Relaxed structures: Ti2O

The outermost plane of Ti on both faces of a (10-11) film of Ti2O was replaced by Co, Ni or Ag. The film has 15 atoms in its cell. They relaxed, at the in-plane lattice that an earlier step gave it.

A (10-11) film of Ti2O, about 11 Å thick, relaxed in PBE:
15
Lattice="2.9794 0 0 -1.4897 5.4529 0 0 0 22.3978" pbc="T T F"
O 1.49 1.123 6.482
Ti 1.49 5.141 6.608
Ti 0 2.569 6.889
Ti 1.49 0.934 8.75
O 0 2.446 8.946
Ti 1.49 3.986 9.091
Ti 0 2.126 11.038
O 1.49 3.663 11.199
Ti 0 5.2 11.36
Ti 1.49 3.34 13.306
O 0 4.88 13.452
Ti 0 0.938 13.648
Ti 0 4.756 15.509
Ti 1.49 2.184 15.789
O 0 0.749 15.916

A (10-11) film of Ti2O, about 11 Å thick, with Co for the outermost Ti, relaxed in PBE:
15
Lattice="2.9794 0 0 -1.4897 5.4529 0 0 0 22.4346" pbc="T T F"
O 1.49 1.771 6.375
Ti 0 2.761 6.901
Co 1.49 4.959 7.179
Ti 1.49 0.976 8.663
O 0 2.486 8.949
Ti 1.49 4.023 9.137
Ti 0 2.096 11.061
O 1.49 3.663 11.217
Ti 0 5.23 11.373
Ti 1.49 3.302 13.297
O 0 4.839 13.486
Ti 0 0.897 13.772
Co 1.49 2.366 15.256
Ti 0 4.564 15.534
O 0 0.101 16.06

A (10-11) film of Ti2O, about 11 Å thick, with Ni for the outermost Ti, relaxed in PBE:
15
Lattice="2.9794 0 0 -1.4897 5.4529 0 0 0 22.4346" pbc="T T F"
O 1.49 1.76 6.414
Ti 0 2.787 6.903
Ni 1.49 4.951 7.017
Ti 1.49 0.964 8.603
O 0 2.494 8.908
Ti 1.49 4.06 9.22
Ti 0 2.073 10.96
O 1.49 3.663 11.217
Ti 0 5.252 11.475
Ti 1.49 3.265 13.215
O 0 4.832 13.527
Ti 0 0.908 13.832
Ni 1.49 2.374 15.417
Ti 0 4.538 15.532
O 0 0.113 16.021

A (10-11) film of Ti2O, about 11 Å thick, with Ag for the outermost Ti, relaxed in PBE:
15
Lattice="2.9794 0 0 -1.4897 5.4529 0 0 0 22.4346" pbc="T T F"
O 1.49 1.659 6.341
Ag 1.49 4.904 6.554
Ti 0 2.629 6.878
Ti 1.49 0.903 8.655
O 0 2.434 8.899
Ti 1.49 4.008 9.229
Ti 0 2.083 10.936
O 1.49 3.663 11.217
Ti 0 5.242 11.498
Ti 1.49 3.318 13.206
O 0 4.892 13.535
Ti 0 0.97 13.78
Ti 0 4.697 15.557
Ag 1.49 2.422 15.88
O 0 0.214 16.094
